Relaxed structures: GaP

One point defect at a time was put into GaP: P vacancy; Ga-on-P antisite; Ga vacancy. The perfect cell has 32 atoms. Its lattice was held, and the atoms relaxed.

A neutral P vacancy in GaP (F-43m), 32-atom cell, spin-polarized, relaxed in PBE+D3(BJ) (GPAW):
{"group": "I-43m", "cell": {"a": 10.976}, "sites": [["Ga", "8c", 0.1131, 0.1131, 0.8869], ["Ga", "24g", 0.1256, 0.3735, 0.6265], ["P", "6b", 0, 0, 0.5], ["P", "24g", 0.0002, 0.2467, 0.7533]]}

A neutral Ga-on-P antisite in GaP (F-43m), 32-atom cell, spin-polarized, relaxed in PBE+D3(BJ) (GPAW):
{"group": "I-43m", "cell": {"a": 10.976}, "sites": [["Ga", "2a", 0, 0, 0], ["Ga", "8c", 0.1282, 0.1282, 0.8718], ["Ga", "24g", 0.1241, 0.1241, 0.3745], ["P", "6b", 0, 0, 0.5], ["P", "24g", 0.0002, 0.2514, 0.7486]]}

A neutral Ga vacancy in GaP (F-43m), 32-atom cell, spin-polarized, relaxed in PBE+D3(BJ) (GPAW):
{"group": "I-43m", "cell": {"a": 10.976}, "sites": [["Ga", "6b", 0, 0, 0.5], ["Ga", "24g", 0.0017, 0.2461, 0.2461], ["P", "8c", 0.1152, 0.1152, 0.1152], ["P", "24g", 0.1255, 0.374, 0.374]]}
